Relaxed structures: GaAl3As2Sb2

One point defect at a time was put into GaAl3As2Sb2: Ga vacancy; Sb-on-Ga antisite; Sb vacancy. The perfect cell has 32 atoms. Its lattice was held, and the atoms relaxed.

GaAl3As2Sb2 (P-4m2), relaxed in r2SCAN:
{"group": "P-4m2", "cell": {"a": 4.192, "c": 11.781}, "sites": [["Al", "1c", 0.5, 0.5, 0.5], ["Al", "2e", 0, 0, 0.2688], ["As", "2g", 0, 0.5, 0.3848], ["Ga", "1b", 0.5, 0.5, 0], ["Sb", "2g", 0, 0.5, 0.8667]]}

A neutral Ga vacancy in GaAl3As2Sb2 (P-4m2), 32-atom cell, relaxed in r2SCAN:
{"group": "I-4m2", "cell": {"a": 8.385, "c": 23.561}, "sites": [["Al", "2c", 0, 0.5, 0.25], ["Al", "2d", 0, 0.5, 0.75], ["Al", "4e", 0, 0, 0.2513], ["Al", "16j", 0.2409, 0.2482, 0.1338], ["As", "8i", 0, 0.2494, 0.807], ["As", "8i", 0, 0.2515, 0.3089], ["Ga", "2b", 0, 0, 0.5], ["Ga", "4f", 0, 0.5, 0.0063], ["Sb", "8i", 0, 0.217, 0.0608], ["Sb", "8i", 0, 0.2548, 0.5666]]}

A neutral Ga vacancy in GaAl3As2Sb2 (P-4m2), 32-atom cell, relaxed in PBEsol:
{"group": "I-4m2", "cell": {"a": 8.373, "c": 23.474}, "sites": [["Al", "2a", 0, 0, 0], ["Al", "2b", 0, 0, 0.5], ["Al", "4f", 0, 0.5, 0.0024], ["Al", "16j", 0.2389, 0.2531, 0.8825], ["As", "8i", 0, 0.2469, 0.0602], ["As", "8i", 0, 0.2517, 0.5572], ["Ga", "2c", 0, 0.5, 0.25], ["Ga", "4e", 0, 0, 0.2431], ["Sb", "8i", 0, 0.2442, 0.3161], ["Sb", "8i", 0, 0.2885, 0.807]]}

A neutral Sb-on-Ga antisite in GaAl3As2Sb2 (P-4m2), 32-atom cell, spin-polarized, relaxed in r2SCAN:
{"group": "I-4m2", "cell": {"a": 8.385, "c": 23.561}, "sites": [["Al", "2a", 0, 0, 0], ["Al", "2b", 0, 0, 0.5], ["Al", "4f", 0, 0.5, 0.5045], ["Al", "16j", 0.2434, 0.254, 0.3868], ["As", "8i", 0, 0.2463, 0.5588], ["As", "8i", 0, 0.2561, 0.054], ["Ga", "2c", 0, 0.5, 0.25], ["Ga", "4e", 0, 0, 0.2507], ["Sb", "2d", 0, 0.5, 0.75], ["Sb", "8i", 0, 0.2273, 0.8249], ["Sb", "8i", 0, 0.2511, 0.3163]]}

A neutral Sb-on-Ga antisite in GaAl3As2Sb2 (P-4m2), 32-atom cell, spin-polarized, relaxed in PBEsol:
{"group": "I-4m2", "cell": {"a": 8.373, "c": 23.474}, "sites": [["Al", "2c", 0, 0.5, 0.25], ["Al", "2d", 0, 0.5, 0.75], ["Al", "4e", 0, 0, 0.2457], ["Al", "16j", 0.2437, 0.2461, 0.6368], ["As", "8i", 0, 0.2449, 0.3044], ["As", "8i", 0, 0.2533, 0.8089], ["Ga", "2b", 0, 0, 0.5], ["Ga", "4f", 0, 0.5, 0.5028], ["Sb", "2a", 0, 0, 0], ["Sb", "8i", 0, 0.2473, 0.5668], ["Sb", "8i", 0, 0.2745, 0.0736]]}

A neutral Sb vacancy in GaAl3As2Sb2 (P-4m2), 32-atom cell, spin-polarized, relaxed in r2SCAN:
{"group": "Imm2", "cell": {"a": 8.385, "b": 8.385, "c": 23.561}, "sites": [["Al", "4c", 0.244, 0.5, 0.8812], ["Al", "4c", 0.2455, 0.5, 0.6179], ["Al", "4c", 0.2493, 0, 0.6182], ["Al", "4c", 0.2498, 0.5, 0.3849], ["Al", "4d", 0, 0.2462, 0.4992], ["Al", "4d", 0, 0.2542, 0.0024], ["As", "2a", 0, 0, 0.4388], ["As", "2a", 0, 0, 0.9454], ["As", "2b", 0, 0.5, 0.4433], ["As", "2b", 0, 0.5, 0.9426], ["As", "8e", 0.2456, 0.2477, 0.5599], ["Ga", "4d", 0, 0.2106, 0.7378], ["Ga", "4d", 0, 0.2463, 0.2537], ["Sb", "2a", 0, 0, 0.1842], ["Sb", "2b", 0, 0.5, 0.1878], ["Sb", "2b", 0, 0.5, 0.6866], ["Sb", "8e", 0.2388, 0.2453, 0.8144]]}

A neutral Sb vacancy in GaAl3As2Sb2 (P-4m2), 32-atom cell, spin-polarized, relaxed in PBEsol:
{"group": "Imm2", "cell": {"a": 8.373, "b": 8.373, "c": 23.474}, "sites": [["Al", "4c", 0.2414, 0.5, 0.8801], ["Al", "4c", 0.2419, 0.5, 0.6193], ["Al", "4c", 0.2458, 0.5, 0.1186], ["Al", "4c", 0.2499, 0.5, 0.3848], ["Al", "4d", 0, 0.2445, 0.4987], ["Al", "4d", 0, 0.2545, 0.0032], ["As", "2a", 0, 0, 0.4369], ["As", "2a", 0, 0, 0.946], ["As", "2b", 0, 0.5, 0.4434], ["As", "2b", 0, 0.5, 0.943], ["As", "8e", 0.2442, 0.2479, 0.5606], ["Ga", "4d", 0, 0.1957, 0.7334], ["Ga", "4d", 0, 0.2438, 0.2554], ["Sb", "2a", 0, 0, 0.1844], ["Sb", "2b", 0, 0.5, 0.1902], ["Sb", "2b", 0, 0.5, 0.69], ["Sb", "8e", 0.2332, 0.2441, 0.8134]]}
